Computed properties of Ba6MoW3O18 (R3)

Ba6MoW3O18 was derived from Ba3W2O9 (R-3c) by replacing 25% of the W by Mo in an ordered pattern.

Method
We optimised the atoms and lattice with plane-wave HSE06 in VASP, keeping the symmetry. For comparison we relaxed it with r2SCAN (VASP) and the machine-learned potential PET-OMAD-S.

Computing times, on virtual CPUs of a shared AMD EPYC server
Method | k-points | One run
HSE06 (VASP) | 2×2×2 | 27 min on 16 CPUs
r2SCAN (VASP) | 3×3×3 | 4.3 min on 6 CPUs
PET-OMAD-S | n/a | under 1 s on 1 CPU
One run is the wall time to compute the 28-atom cell from scratch, at fixed geometry with those k-points, plus any analysis of its bands, orbitals and charges, which differs between methods. Semilocal runs correct the energies, forces and stresses of HSE06 (VASP) for a coarse k-mesh, and a single run's time leaves them out.

Spin-orbit coupling is left out of the properties listed below, though the crystal holds W. The HSE06 k-mesh is coarse, which can put its gap about 0.05 eV off.

Properties
Property | HSE06 | r2SCAN | PET-OMAD-S
Band gap (eV) | 4.67 | 3.41 | n/a
Formation energy (eV/atom) | −2.702 | −2.911 | n/a
Volume per atom (Å³) | 14.95 | 14.87 | 14.55
Bulk modulus (GPa) | n/a | n/a | 74
Harmonic-mean electron mass (m_e) | n/a | 5.161 | n/a

In HSE06 the gap is indirect; the valence edge is mainly O p.

Stability
At 0 K, PET-OMAD-S finds no imaginary vibration at the zone centre.

Structure
data_Ba6MoW3O18
_symmetry_space_group_name_H-M 'R3'
_symmetry_Int_Tables_number 146
_cell_length_a 10.153
_cell_length_b 10.153
_cell_length_c 14.069
_cell_angle_alpha 90
_cell_angle_beta 90
_cell_angle_gamma 120
loop_
_atom_site_label
_atom_site_fract_x
_atom_site_fract_y
_atom_site_fract_z
O1 0.1445 0.1451 0.249
O2 0.522 0.1888 0.0841
O3 0.1605 0.0017 0.0911
O4 0.5049 0.3317 0.2435
O5 0.0005 0.1612 0.4081
O6 0.1617 0.1602 0.5913
Ba1 0.0007 0.3267 0.2495
Ba2 0.6649 0.0044 0.0846
Mo1 0 0 0.1431
W1 0 0 0.855
W2 0 0 0.3518
W3 0 0 0.6464